ZnAu2Sb2 (I4/mmm)

ZnAu2Sb2 was modelled from LiAu2P2 (I4/mmm; itself made from LiCu2P2 by substitution) by replacing P by Sb, then replacing Li by Zn.

PBE: plane-wave DFT (VASP), gave the structure
PET-MAD-S 1.6: machine-learned potential, relaxed for itself
PBEsol: plane-wave DFT (our DFT code), relaxed for itself

Computing times, on virtual CPUs of a shared Intel Xeon (Granite Rapids) server
Method | k-points | One run
PBE (VASP) | 9×9×9 | not given
PBEsol (our DFT code) | 9×9×9 | 17 s on 1 CPU
r2SCAN+SOC (our DFT code) | 9×9×9 | 6 min on 2 CPUs
PET-MAD-S 1.6 | n/a | under 1 s on 1 CPU
One run is the wall time to compute the 5-atom cell from scratch, at fixed geometry with those k-points, plus any analysis of its bands, orbitals and charges, which differs between methods.

The cell's proportions changed by 49% as it relaxed. A machine-learned potential finds that this structure, once disturbed, distorts and gains at least 89 meV per atom. The density of states is a broadened average over interpolated bands, and can be 20% or more from the value at the Fermi level itself.

{"space_group": "I4/mmm (No. 139)", "abc_angstrom": [3.939, 3.939, 15.129], "angles": [90, 90, 90], "sites": [["Zn", "2a", 0, 0, 0], ["Sb", "4e", 0, 0, 0.3932], ["Au", "4d", 0, 0.5, 0.25]]}

Method | Formation energy (eV/atom) | Volume per atom (Å³) | Density of states at E_F (states/eV per atom)
PBE | 0.160 | 23.47 | 0.51
PET-MAD-S 1.6 | 0.242 | 22.84 | n/a
PBEsol | 0.182 | 22.10 | 0.51

It has no band gap in PBE.

At 0 K, PET-MAD-S 1.6 finds a vibration that is very soft or unstable. In PBE it is unstable against its elements.